MnRu3In4Sn4 (P4)

This crystal was modelled from RuSn2 (I4/mcm) by making a 1 + 1 superlattice of Sn and In (001) planes, then replacing 25% of the Ru by Mn in an ordered pattern.

The geometry is from PBEsol (VASP, 500 eV cutoff) under symmetry constraints. Single-point runs followed with r2SCAN (VASP). Values from the machine-learned potential MACE-MPA-0 follow a separate relaxation.

Computing times, on virtual CPUs of a shared AMD EPYC server
Method | k-points | One run
PBEsol (VASP) | 5×5×5 | not given
r2SCAN (VASP) | 5×5×5 | not given
MACE-MPA-0 | n/a | under 1 s on 1 CPU
PBEsol+DMFT (w2dynamics) | 6×6×6 | 23 min on 16 CPUs
One run is the wall time to compute the 12-atom cell from scratch, at fixed geometry with those k-points, plus any analysis of its bands, orbitals and charges, which differs between methods. DMFT's k-points and times are for primitive cells, which can have fewer atoms, and one run covers its bands and all the iterations of its loop.

The formation energy's elemental references include antiferromagnetic fcc Mn. The density of states is a broadened average over interpolated bands, and can be 20% or more from the value at the Fermi level itself. The spins were started parallel, and another order may lie lower.

Tetragonal, P4 (No. 75), with a = 6.436 Å, c = 5.702 Å
Mn 1a (0, 0, 0.266)
Ru 1b (1/2, 1/2, 0.746), 1b (1/2, 1/2, 0.252), 1a (0, 0, 0.734)
In 4d (0.293, 0.205, 0.000)
Sn 4d (0.163, 0.347, 0.501)

Property | PBEsol | MACE-MPA-0 | r2SCAN
Formation energy (eV/atom) | −0.084 | −0.078 | n/a
Spin moment per atom (μB) | 0.21 | n/a | 0.24
Volume per atom (Å³) | 19.68 | 20.58 | n/a
Bulk modulus (GPa) | n/a | 76 | n/a
Density of states within 0.4 eV of E_F (states/eV per atom) | 0.70 | n/a | 0.61

It has no band gap in PBEsol. Dynamical mean-field theory (PBEsol+DMFT in w2dynamics; U = 6 eV and J = 0.76 eV on Mn d; U = 4.7 eV and J = 0.62 eV on Ru d) describes the paramagnet at 600 K. Such results depend on U and J. The paramagnet is a bad metal, in which d electrons of Mn scatter too strongly to form quasiparticles, so it has no mass enhancement. It has unscreened d moments of up to 2.9 μB.

At 0 K, MACE-MPA-0 finds no imaginary vibration at the zone centre.